Relaxed structures: Ga5AlP6

One point defect at a time was put into Ga5AlP6: Al-on-P antisite (site 2 of 4); P vacancy (site 3 of 4). The perfect cell has 24 atoms. Its lattice was held, and the atoms relaxed.

Ga5AlP6 (Pmm2), relaxed in r2SCAN:
{"group": "Pmm2", "cell": {"a": 3.859, "b": 11.582, "c": 5.452}, "sites": [["Al", "1d", 0.5, 0.5, 0.4995], ["Ga", "1a", 0, 0, 0], ["Ga", "2g", 0, 0.3328, 0.9999], ["Ga", "2h", 0.5, 0.1663, 0.5001], ["P", "1b", 0, 0.5, 0.2494], ["P", "1c", 0.5, 0, 0.7502], ["P", "2g", 0, 0.1664, 0.2505], ["P", "2h", 0.5, 0.333, 0.7499]]}

Ga5AlP6 (Pmm2), relaxed in PBEsol:
{"group": "Pmm2", "cell": {"a": 3.851, "b": 11.559, "c": 5.439}, "sites": [["Al", "1d", 0.5, 0.5, 0.4996], ["Ga", "1a", 0, 0, 0], ["Ga", "2g", 0, 0.3327, 0], ["Ga", "2h", 0.5, 0.1663, 0.5001], ["P", "1b", 0, 0.5, 0.2488], ["P", "1c", 0.5, 0, 0.7503], ["P", "2g", 0, 0.1664, 0.2505], ["P", "2h", 0.5, 0.3328, 0.7501]]}

Ga5AlP6 (Pmm2), relaxed in r2SCAN+D3(BJ)-ATM:
{"group": "Pmm2", "cell": {"a": 3.846, "b": 11.542, "c": 5.433}, "sites": [["Al", "1d", 0.5, 0.5, 0.4995], ["Ga", "1a", 0, 0, 0], ["Ga", "2g", 0, 0.3328, 0.9999], ["Ga", "2h", 0.5, 0.1663, 0.5001], ["P", "1b", 0, 0.5, 0.2493], ["P", "1c", 0.5, 0, 0.7503], ["P", "2g", 0, 0.1664, 0.2505], ["P", "2h", 0.5, 0.333, 0.7499]]}

A neutral Al-on-P antisite (site 2 of 4) in Ga5AlP6 (Pmm2), 24-atom cell, spin-polarized, relaxed in r2SCAN:
24
Lattice="-3.8593 0 -5.4523 3.8593 0 -5.4523 0 -11.5817 0" pbc="T T T"
Al 0 -1.931 -9.562
P 0 -9.603 -9.536
P 0 -5.851 -9.541
P -1.936 -11.546 -6.813
P 1.936 -11.546 -6.813
P -1.93 -7.725 -6.819
P 1.93 -7.725 -6.819
P -1.933 -3.889 -6.818
P 1.933 -3.889 -6.818
Ga 0 -11.568 -5.457
Ga 0 -7.727 -5.461
Ga 0 -3.865 -5.459
P 0 -9.647 -4.089
P 0 -5.796 -4.098
P 0 -1.926 -4.1
Ga -1.933 -9.639 -2.739
Ga 1.933 -9.639 -2.739
Al -1.931 -5.805 -2.744
Al 1.931 -5.805 -2.744
Ga -1.85 -1.925 -2.641
Ga 1.85 -1.925 -2.641
Ga 0 -11.475 -0.009
Ga 0 -7.73 -0.026
Ga 0 -3.968 -0.011

A neutral Al-on-P antisite (site 2 of 4) in Ga5AlP6 (Pmm2), 24-atom cell, spin-polarized, relaxed in PBEsol:
24
Lattice="-3.851 0 -5.4386 3.851 0 -5.4386 0 -11.5586 0" pbc="T T T"
P 0 -9.583 -9.505
P 0 -5.842 -9.525
Al 0 -1.934 -9.546
P -1.932 -11.521 -6.79
P 1.932 -11.521 -6.79
P -1.923 -7.712 -6.799
P 1.923 -7.712 -6.799
P -1.925 -3.882 -6.804
P 1.925 -3.882 -6.804
Ga 0 -11.546 -5.438
Ga 0 -7.713 -5.443
Ga 0 -3.857 -5.445
P 0 -9.629 -4.074
P 0 -5.784 -4.089
P 0 -1.923 -4.088
Ga -1.929 -9.62 -2.73
Ga 1.929 -9.62 -2.73
Al -1.93 -5.794 -2.74
Al 1.93 -5.794 -2.74
Ga -1.85 -1.916 -2.633
Ga 1.85 -1.916 -2.633
Ga 0 -11.444 -0.01
Ga 0 -7.717 -0.033
Ga 0 -3.96 -0.024

A neutral Al-on-P antisite (site 2 of 4) in Ga5AlP6 (Pmm2), 24-atom cell, spin-polarized, relaxed in r2SCAN+D3(BJ)-ATM:
24
Lattice="-3.8461 0 -5.4335 3.8461 0 -5.4335 0 -11.542 0" pbc="T T T"
P 0 -9.57 -9.502
P 0 -5.832 -9.506
Al 0 -1.925 -9.528
P -1.93 -11.506 -6.79
P 1.93 -11.506 -6.79
P -1.924 -7.698 -6.795
P 1.924 -7.698 -6.795
P -1.927 -3.875 -6.794
P 1.927 -3.875 -6.794
Ga 0 -11.528 -5.439
Ga 0 -7.7 -5.443
Ga 0 -3.851 -5.441
P 0 -9.614 -4.076
P 0 -5.775 -4.085
P 0 -1.919 -4.088
Ga -1.925 -9.605 -2.73
Ga 1.925 -9.605 -2.73
Al -1.924 -5.785 -2.734
Al 1.924 -5.785 -2.734
Ga -1.842 -1.918 -2.632
Ga 1.842 -1.918 -2.632
Ga 0 -11.436 -0.008
Ga 0 -7.704 -0.026
Ga 0 -3.956 -0.008

A neutral P vacancy (site 3 of 4) in Ga5AlP6 (Pmm2), 24-atom cell, spin-polarized, relaxed in r2SCAN:
{"group": "Amm2", "cell": {"a": 11.582, "b": 7.719, "c": 10.905}, "sites": [["Al", "2b", 0.5, 0, 0.5], ["Al", "2b", 0.5, 0, 0.9969], ["Ga", "4c", 0.1408, 0, 0.9926], ["Ga", "4c", 0.1658, 0, 0.5025], ["Ga", "4d", 0, 0.2473, 0.7568], ["Ga", "8f", 0.3311, 0.2488, 0.2488], ["P", "2a", 0, 0, 0.378], ["P", "4c", 0.3233, 0, 0.8748], ["P", "4c", 0.332, 0, 0.3756], ["P", "4e", 0.5, 0.2491, 0.1247], ["P", "8f", 0.162, 0.249, 0.1253]]}

A neutral P vacancy (site 3 of 4) in Ga5AlP6 (Pmm2), 24-atom cell, spin-polarized, relaxed in PBEsol (doubtful):
{"group": "Amm2", "cell": {"a": 11.559, "b": 7.702, "c": 10.877}, "sites": [["Al", "2b", 0.5, 0, 0.4995], ["Al", "2b", 0.5, 0, 0.9952], ["Ga", "4c", 0.1417, 0, 0.9918], ["Ga", "4c", 0.1654, 0, 0.5031], ["Ga", "4d", 0, 0.2415, 0.7613], ["Ga", "8f", 0.3307, 0.2478, 0.2478], ["P", "2a", 0, 0, 0.378], ["P", "4c", 0.3229, 0, 0.8733], ["P", "4c", 0.3315, 0, 0.3756], ["P", "4e", 0.5, 0.2484, 0.1242], ["P", "8f", 0.1604, 0.2487, 0.1257]]}

A neutral P vacancy (site 3 of 4) in Ga5AlP6 (Pmm2), 24-atom cell, spin-polarized, relaxed in r2SCAN+D3(BJ)-ATM:
{"group": "Amm2", "cell": {"a": 11.542, "b": 7.692, "c": 10.867}, "sites": [["Al", "2b", 0.5, 0, 0.5], ["Al", "2b", 0.5, 0, 0.9966], ["Ga", "4c", 0.1393, 0, 0.992], ["Ga", "4c", 0.1658, 0, 0.5025], ["Ga", "4d", 0, 0.2458, 0.7576], ["Ga", "8f", 0.3309, 0.2487, 0.2487], ["P", "2a", 0, 0, 0.3778], ["P", "4c", 0.3226, 0, 0.8749], ["P", "4c", 0.3319, 0, 0.3757], ["P", "4e", 0.5, 0.249, 0.1248], ["P", "8f", 0.1617, 0.2488, 0.1253]]}
